Crystal record: HfNiZn5 (P4/mmm)

This crystal was derived from HfNiGa5 (P4/mmm) by replacing Ga by Zn.

Structure relaxed by PBE in the program GPAW. Relaxed separately: the machine-learned potential MACE-MPA-0 and PBEsol (VASP).

Computing times, on virtual CPUs of a shared server
Method | k-points | One run
PBE (GPAW) | 9×9×6 | 1.8 min on 4 CPUs
PBEsol (VASP) | 9×9×6 | not given
MACE-MPA-0 | n/a | under 1 s on 1 CPU
One run is the wall time to compute the 7-atom cell from scratch, at fixed geometry with those k-points, plus any analysis of its bands, orbitals and charges, which differs between methods.

A machine-learned potential finds that this structure, once disturbed, distorts and gains at least 7 meV per atom. The density of states is a broadened average over interpolated bands, and can be 20% or more from the value at the Fermi level itself. The properties listed below are for a state with no moment on Ni.

{"space_group": "P4/mmm (No. 123)", "abc_angstrom": [4.189, 4.189, 6.329], "angles": [90, 90, 90], "sites": [["Ni", "1b", 0, 0, 0.5], ["Zn", "4i", 0, 0.5, 0.2959], ["Zn", "1c", 0.5, 0.5, 0], ["Hf", "1a", 0, 0, 0]]}

At 0 K, MACE-MPA-0 finds it unstable, with imaginary vibration in a supercell of 56 atoms (down to 51i cm⁻¹).

Property | Method and value
Formation energy (eV/atom) | PBE gives −0.191, MACE-MPA-0 gives −0.195, PBEsol gives −0.191
Volume per atom (Å³) | PBE gives 15.86, MACE-MPA-0 gives 16.02, PBEsol gives 15.08
Bulk modulus (GPa) | MACE-MPA-0 gives 97
Density of states at E_F (states/eV per atom) | PBE gives 0.43, PBEsol gives 0.41

It has no band gap in PBE, and the states at the Fermi level are mainly Zn p, Hf d and Ni d.